Crystal record: Cr2P2VO8 (P21/c)

The starting structure is that of Fe2NiP2O8 (P21/c), with Ni replaced by V, and Fe replaced by Cr.

VASP relaxed the atoms and the lattice in PBE+U, with PBE PAW potentials (O, P, V_pv, Cr_pv), a 520 eV cutoff, Gaussian smearing of 0.05 eV, U = 3.25 eV on V d, U = 3.7 eV on Cr d and 4×5×2 k-points along the computed cell's own vectors. r2SCAN was run once at that geometry, with no U, from the same starting spins. Its potential for Cr has the 3p shell in the core. The spins are collinear and spin–orbit coupling is left out, so no moment has an orbital part. An atom's moment is the part within a sphere round it, so the atoms' moments needn't add up to the cell's. In a test, such moments on V to Ni lay typically 0.2 to 0.4 μB from measured ordered moments. In a test, a search of spin orders like the one below ended with antiparallel spins for three in four known antiferromagnets, and with parallel ones for seven in eight ferromagnets.

Computing times, on virtual CPUs of a shared Intel Xeon server
Method | k-points | Work | Runs | Total CPU time
PBE+U (VASP) | 4×5×2 | 1 cell of 26 atoms, relaxed | 6 | 3.7 h
r2SCAN (VASP) | 4×5×2 | 1 cell of 26 atoms, fixed geometry | 1 | 58 min
A total includes any relaxation, mostly from another method's geometry, and further runs for band edges, spin states, other properties or references, whose cells and meshes can differ.

The PBE+U formation energy is against the pure elements, each relaxed by the same method but with no U on V or Cr. It includes the fitted corrections of Wang et al. (2021) that the Materials Project uses: −0.687 eV for each O, −1.700 eV for each V and −1.999 eV for each Cr. In a test on known compounds, such values lay typically 0.05 eV per atom from measured enthalpies, and over 0.18 in one case of ten. It doesn't show whether the crystal is stable against other compounds.

Property | Method and value
Net spin moment of the 26-atom cell | PBE+U gives 0.00 μB, r2SCAN gives 0.00 μB
Formation energy | PBE+U gives −2.496 eV/atom
Volume | PBE+U gives 12.53 Å³ per atom

In PBE+U the state given has antiparallel spins that cancel, and a gap at the computed k-points. Its spins started with sizes of 3 μB on V and 4 μB on Cr. The crystal was first relaxed from a start with parallel spins, and two other patterns of signs were then tried at that geometry. The lower lay 18 meV per atom of Cr or V below the first state, so it was relaxed in its turn and is the one given. The first had parallel spins, with a net moment of 22.00 μB for this cell. An order that wasn't tried may lie lower. The relaxation kept the symmetry of the atoms and their starting spins. Any distortions of under 0.02 Å were then averaged out.

The crystal is monoclinic (P21/c). Its 26-atom cell in extended XYZ format, in Å:
26
Lattice="6.4048 0 0.0254 0 4.8746 0 -0.0089 0 10.435" pbc="T T T"
O 2.965 3.477 1.678
O 3.435 1.04 3.565
O 3.431 1.397 8.782
O 2.961 3.835 6.896
O 0.5 3.252 1.946
O 5.9 0.815 3.296
O 5.895 1.623 8.514
O 0.496 4.06 7.164
O 1.639 4.052 4.845
O 4.761 1.615 0.398
O 1.796 1.231 6.399
O 4.595 3.668 9.279
O 4.6 3.644 4.062
O 1.801 1.206 1.181
O 1.635 3.26 10.062
O 4.757 0.822 5.616
P 1.677 2.755 1.105
P 4.723 0.317 4.138
P 4.719 2.12 9.355
P 1.673 4.557 6.322
V 3.202 0 0.013
V 3.198 2.437 5.23
Cr 1.523 0.257 3.071
Cr 4.877 2.695 2.172
Cr 4.873 4.617 7.39
Cr 1.519 2.18 8.288

Spin moments in μB, in the same order of atoms:
PBE+U: 0.02 −0.02 0.02 −0.02 0.01 −0.01 0.01 −0.01 0.00 0.00 0.02 −0.02 0.02 −0.02 0.00 0.00 0.00 0.00 0.00 0.00 2.71 −2.71 3.75 −3.75 3.75 −3.75
r2SCAN: 0.02 −0.02 0.02 −0.02 0.01 −0.01 0.01 −0.01 0.00 0.00 0.01 −0.01 0.01 −0.01 0.00 0.00 0.00 0.00 0.00 0.00 2.63 −2.63 3.72 −3.72 3.72 −3.72